Hexagonal AgCu7 from first principles

This crystal was derived from IrCu7 (P-6m2; itself made from IrAl3 by substitution) by replacing Ir by Ag.

We optimised the atoms and lattice with plane-wave r2SCAN in VASP, keeping the symmetry. For comparison we relaxed it with the machine-learned potential SevenNet-0.

Computing times, on virtual CPUs of a shared Intel Xeon server
Method | k-points | One run
r2SCAN (VASP) | 11×11×5 | not given
r2SCAN (GPAW) | 11×11×5 | 91 s on 8 CPUs
r2SCAN+rVV10 (VASP) | 11×11×5 | not given
SevenNet-0 | n/a | under 1 s on 1 CPU
One run is the wall time to compute the 8-atom cell from scratch, at fixed geometry with those k-points, plus any analysis of its bands, orbitals and charges, which differs between methods.

A machine-learned potential finds that this structure, once disturbed, distorts and gains at least 160 meV per atom. The density of states is a broadened average over interpolated bands, and can be 20% or more from the value at the Fermi level itself.

The crystal is hexagonal (P-6m2). Its primitive cell in JSON:
{"lattice_angstrom": [[4.119, 0.0, 0.0], [-2.0595, 3.5671, 0.0], [0.0, 0.0, 7.3492]], "species": ["Cu", "Cu", "Cu", "Cu", "Cu", "Cu", "Cu", "Ag"], "fractional": [[0.6667, 0.3333, 0.0], [0.6667, 0.3333, 0.5], [0.0, 0.0, 0.3421], [0.3333, 0.6667, 0.8278], [0.3333, 0.6667, 0.1722], [0.0, 0.0, 0.6579], [0.3333, 0.6667, 0.5], [0.0, 0.0, 0.0]]}

At 0 K, SevenNet-0 finds it unstable, with imaginary vibration at the zone centre (down to 76i cm⁻¹). In r2SCAN it is unstable against its elements.

Property | r2SCAN | SevenNet-0
Formation energy (eV/atom) | 0.292 | 0.249
Volume per atom (Å³) | 13.50 | 14.01
Bulk modulus (GPa) | n/a | 111
Density of states at E_F (states/eV per atom) | 0.30 | n/a

It has no band gap in r2SCAN, and the states at the Fermi level are mainly Cu d and Cu p. The tight-binding model GFN1-xTB disagrees on the volume per atom, giving 16.00 Å³.